Relaxed structures: SnSbAs2

In SnSbAs2, one Sb atom in 7 was replaced by Cd or Pb. All runs used one cell of 28 atoms, in which the atoms and the lattice relaxed.

SnSbAs2 (R3m), relaxed in r2SCAN+rVV10:
{"group": "R3m", "cell": {"a": 3.946, "c": 22.87}, "sites": [["As", "3a", 0, 0, 0.2454], ["As", "3a", 0, 0, 0.4119], ["Sb", "3a", 0, 0, 0.8105], ["Sn", "3a", 0, 0, 0.9758]]}

Cd substituting for Sb in SnSbAs2 (R3m), 1 in 7, relaxed in r2SCAN+rVV10:
{"group": "R3", "cell": {"a": 10.472, "c": 21.995}, "sites": [["As", "3a", 0, 0, 0.3037], ["As", "3a", 0, 0, 0.467], ["As", "9b", 0.0467, 0.2376, 0.1376], ["As", "9b", 0.0469, 0.2411, 0.9698], ["As", "9b", 0.1388, 0.7094, 0.3041], ["As", "9b", 0.1426, 0.7164, 0.4744], ["Cd", "3a", 0, 0, 0.8983], ["Sb", "9b", 0.0441, 0.2373, 0.5689], ["Sb", "9b", 0.1429, 0.7157, 0.9035], ["Sn", "3a", 0, 0, 0.7405], ["Sn", "9b", 0.0459, 0.2429, 0.4007], ["Sn", "9b", 0.1404, 0.7146, 0.7363]]}

Cd substituting for Sb in SnSbAs2 (R3m), 1 in 7, relaxed in rVV10:
{"group": "R3", "cell": {"a": 10.758, "c": 22.808}, "sites": [["As", "3a", 0, 0, 0.0167], ["As", "3a", 0, 0, 0.1776], ["As", "9b", 0.0464, 0.2359, 0.8504], ["As", "9b", 0.0469, 0.2431, 0.6828], ["As", "9b", 0.139, 0.7084, 0.0172], ["As", "9b", 0.1431, 0.7168, 0.1875], ["Cd", "3a", 0, 0, 0.6137], ["Sb", "9b", 0.0437, 0.2368, 0.2841], ["Sb", "9b", 0.1429, 0.715, 0.6191], ["Sn", "3a", 0, 0, 0.4569], ["Sn", "9b", 0.0451, 0.2447, 0.1171], ["Sn", "9b", 0.14, 0.7148, 0.4521]]}

Pb substituting for Sb in SnSbAs2 (R3m), 1 in 7, relaxed in r2SCAN+rVV10:
{"group": "R3", "cell": {"a": 10.494, "c": 22.623}, "sites": [["As", "3a", 0, 0, 0.8208], ["As", "3a", 0, 0, 0.9844], ["As", "9b", 0.0414, 0.8052, 0.6498], ["As", "9b", 0.0492, 0.8105, 0.4827], ["As", "9b", 0.1282, 0.4109, 0.9799], ["As", "9b", 0.1438, 0.4301, 0.8169], ["Pb", "3a", 0, 0, 0.3826], ["Sb", "9b", 0.048, 0.8099, 0.0483], ["Sb", "9b", 0.1397, 0.4304, 0.382], ["Sn", "3a", 0, 0, 0.5473], ["Sn", "9b", 0.0481, 0.808, 0.2148], ["Sn", "9b", 0.1372, 0.4247, 0.5487]]}

Pb substituting for Sb in SnSbAs2 (R3m), 1 in 7, relaxed in rVV10:
{"group": "R3", "cell": {"a": 10.779, "c": 23.225}, "sites": [["As", "3a", 0, 0, 0.3006], ["As", "3a", 0, 0, 0.4638], ["As", "9b", 0.047, 0.2354, 0.1352], ["As", "9b", 0.0507, 0.2564, 0.9718], ["As", "9b", 0.139, 0.7079, 0.3016], ["As", "9b", 0.1443, 0.7152, 0.4693], ["Pb", "3a", 0, 0, 0.9029], ["Sb", "9b", 0.0426, 0.2363, 0.5707], ["Sb", "9b", 0.1434, 0.7143, 0.9046], ["Sn", "3a", 0, 0, 0.7387], ["Sn", "9b", 0.0453, 0.243, 0.4051], ["Sn", "9b", 0.1415, 0.715, 0.7382]]}
